Relaxed structures: Cs2LiBiCl6

In Cs2LiBiCl6, every Li atom was replaced by Ag or In. Each began in the structure of Cs2LiBiCl6, and the atoms and the lattice relaxed within its symmetry.

Cs2LiBiCl6 (Fm-3m), relaxed in HSE06 (our DFT code):
{"group": "Fm-3m", "cell": {"a": 10.675}, "sites": [["Bi", "4b", 0, 0, 0.5], ["Cl", "24e", 0, 0, 0.2464], ["Cs", "8c", 0.25, 0.25, 0.25], ["Li", "4a", 0, 0, 0]]}

Cs2LiBiCl6 (Fm-3m), relaxed in WC (GPAW):
{"group": "Fm-3m", "cell": {"a": 10.512}, "sites": [["Bi", "4b", 0, 0, 0.5], ["Cl", "24e", 0, 0, 0.2439], ["Cs", "8c", 0.25, 0.25, 0.25], ["Li", "4a", 0, 0, 0]]}

Cs2LiBiCl6 (Fm-3m), relaxed in SCAN+rVV10 (VASP):
{"group": "Fm-3m", "cell": {"a": 10.48}, "sites": [["Bi", "4b", 0, 0, 0.5], ["Cl", "24e", 0, 0, 0.2427], ["Cs", "8c", 0.25, 0.25, 0.25], ["Li", "4a", 0, 0, 0]]}

Cs2LiBiCl6 (Fm-3m), relaxed in r2SCAN+SOC (our DFT code):
{"group": "Fm-3m", "cell": {"a": 10.612}, "sites": [["Bi", "4b", 0, 0, 0.5], ["Cl", "24e", 0, 0, 0.2445], ["Cs", "8c", 0.25, 0.25, 0.25], ["Li", "4a", 0, 0, 0]]}

Cs2LiBiCl6 (Fm-3m), relaxed in B1WC (VASP):
{"group": "Fm-3m", "cell": {"a": 10.486}, "sites": [["Bi", "4b", 0, 0, 0.5], ["Cl", "24e", 0, 0, 0.2442], ["Cs", "8c", 0.25, 0.25, 0.25], ["Li", "4a", 0, 0, 0]]}

Cs2AgBiCl6 (Fm-3m), relaxed in WC (GPAW):
{"group": "Fm-3m", "cell": {"a": 10.691}, "sites": [["Ag", "4a", 0, 0, 0], ["Bi", "4b", 0, 0, 0.5], ["Cl", "24e", 0, 0, 0.2476], ["Cs", "8c", 0.25, 0.25, 0.25]]}

Cs2AgBiCl6 (Fm-3m), relaxed in SCAN+rVV10 (VASP):
{"group": "Fm-3m", "cell": {"a": 10.706}, "sites": [["Ag", "4a", 0, 0, 0], ["Bi", "4b", 0, 0, 0.5], ["Cl", "24e", 0, 0, 0.2482], ["Cs", "8c", 0.25, 0.25, 0.25]]}

Cs2AgBiCl6 (Fm-3m), relaxed in r2SCAN+SOC (our DFT code):
{"group": "Fm-3m", "cell": {"a": 10.811}, "sites": [["Ag", "4a", 0, 0, 0], ["Bi", "4b", 0, 0, 0.5], ["Cl", "24e", 0, 0, 0.2488], ["Cs", "8c", 0.25, 0.25, 0.25]]}

Cs2InBiCl6 (Fm-3m), unstable to distortion according to a learned potential, relaxed in HSE06 (our DFT code):
{"group": "Fm-3m", "cell": {"a": 11.433}, "sites": [["Bi", "4b", 0, 0, 0.5], ["Cl", "24e", 0, 0, 0.2631], ["Cs", "8c", 0.25, 0.25, 0.25], ["In", "4a", 0, 0, 0]]}

Cs2InBiCl6 (Fm-3m), unstable to distortion according to a learned potential, relaxed in PBEsol (VASP):
{"group": "Fm-3m", "cell": {"a": 11.183}, "sites": [["Bi", "4b", 0, 0, 0.5], ["Cl", "24e", 0, 0, 0.2585], ["Cs", "8c", 0.25, 0.25, 0.25], ["In", "4a", 0, 0, 0]]}

Cs2InBiCl6 (Fm-3m), unstable to distortion according to a learned potential, relaxed in r2SCAN (our DFT code):
{"group": "Fm-3m", "cell": {"a": 11.32}, "sites": [["Bi", "4b", 0, 0, 0.5], ["Cl", "24e", 0, 0, 0.2603], ["Cs", "8c", 0.25, 0.25, 0.25], ["In", "4a", 0, 0, 0]]}

Cs2InBiCl6 (Fm-3m), unstable to distortion according to a learned potential, relaxed in WC (GPAW):
{"group": "Fm-3m", "cell": {"a": 11.204}, "sites": [["Bi", "4b", 0, 0, 0.5], ["Cl", "24e", 0, 0, 0.2585], ["Cs", "8c", 0.25, 0.25, 0.25], ["In", "4a", 0, 0, 0]]}

Cs2InBiCl6 (Fm-3m), unstable to distortion according to a learned potential, relaxed in SCAN+rVV10 (VASP):
{"group": "Fm-3m", "cell": {"a": 11.185}, "sites": [["Bi", "4b", 0, 0, 0.5], ["Cl", "24e", 0, 0, 0.2584], ["Cs", "8c", 0.25, 0.25, 0.25], ["In", "4a", 0, 0, 0]]}

Cs2InBiCl6 (Fm-3m), unstable to distortion according to a learned potential, relaxed in r2SCAN+SOC (our DFT code):
{"group": "Fm-3m", "cell": {"a": 11.207}, "sites": [["Bi", "4b", 0, 0, 0.5], ["Cl", "24e", 0, 0, 0.255], ["Cs", "8c", 0.25, 0.25, 0.25], ["In", "4a", 0, 0, 0]]}

Cs2InBiCl6 (Fm-3m), unstable to distortion according to a learned potential, relaxed in B1WC (VASP):
{"group": "Fm-3m", "cell": {"a": 11.223}, "sites": [["Bi", "4b", 0, 0, 0.5], ["Cl", "24e", 0, 0, 0.2602], ["Cs", "8c", 0.25, 0.25, 0.25], ["In", "4a", 0, 0, 0]]}
